Monoclinic Ac3H3Cl3IBr2 from first principles

This crystal was modelled from AcHClBr (R3m) by replacing 33.3% of the Br by I in an ordered pattern.

We optimised the atoms and lattice with plane-wave r2SCAN+D3(BJ) in our DFT code, keeping the symmetry. For comparison we relaxed it with the hybrid HSE06+D3(BJ) (our DFT code) and rVV10 (our DFT code).

Computing times, on virtual CPUs of a shared AMD EPYC server
Method | k-points | One run
r2SCAN+D3(BJ) (our DFT code) | 4×4×4 | 2.4 min on 1 CPU
rVV10 (our DFT code) | 4×4×4 | 62 s on 2 CPUs
r2SCAN+D3(BJ)-ATM+SOC (our DFT code) | 4×4×4 | 1.9 min on 4 CPUs
MGGAC (VASP) | 4×4×4 | not given
PBE0 (VASP) | 2×2×2 | not given
HSE06+D3(BJ) (our DFT code) | 2×2×2 | 96 s on 1 CPU
One run is the wall time to compute the 12-atom cell from scratch, at fixed geometry with those k-points, plus any analysis of its bands, orbitals and charges, which differs between methods. Semilocal runs correct the energies, forces and stresses of HSE06+D3(BJ) (our DFT code) for a coarse k-mesh, and a single run's time leaves them out.

Spin-orbit coupling is left out of the properties listed below, though the crystal holds Ac and I. The formation energy's elemental references include the Br2 molecule and the I2 molecule. HSE06+D3(BJ) (our DFT code): In tests on layered crystals, this functional made a layer's own lattice about 1% too small, and put the layers about 3% too close. The HSE06+D3(BJ) k-mesh is coarse, which can put its gap about 0.05 eV off.

{"space_group": "Cm (No. 8)", "abc_angstrom": [7.409, 12.829, 7.339], "angles": [90, 109.48, 90], "sites": [["H", "4b", 0.1674, 0.1655, 0.0011], ["H", "2a", 0.6666, 0, 0.0014], ["Cl", "4b", 0.4166, 0.3311, 0.2585], ["Cl", "2a", 0.4212, 0, 0.2537], ["I", "2a", 0.2241, 0, 0.6745], ["Br", "4b", 0.2393, 0.3342, 0.7135], ["Ac", "2a", 0.0003, 0, 0.008], ["Ac", "4b", 0.0022, 0.3321, 0.003]]}

Band gap (eV): r2SCAN+D3(BJ) gives 4.68, HSE06+D3(BJ) gives 5.15, rVV10 gives 3.91
Formation energy (eV/atom): r2SCAN+D3(BJ) gives −2.052, rVV10 gives −1.890
Volume per atom (Å³): r2SCAN+D3(BJ) gives 27.40, HSE06+D3(BJ) gives 25.92, rVV10 gives 27.22
Bulk modulus (GPa): r2SCAN+D3(BJ) gives 22, HSE06+D3(BJ) gives 27, rVV10 gives 25

In r2SCAN+D3(BJ) the gap is indirect; the conduction edge is mainly Ac d.

At 0 K, rVV10 finds no imaginary vibration at the zone centre.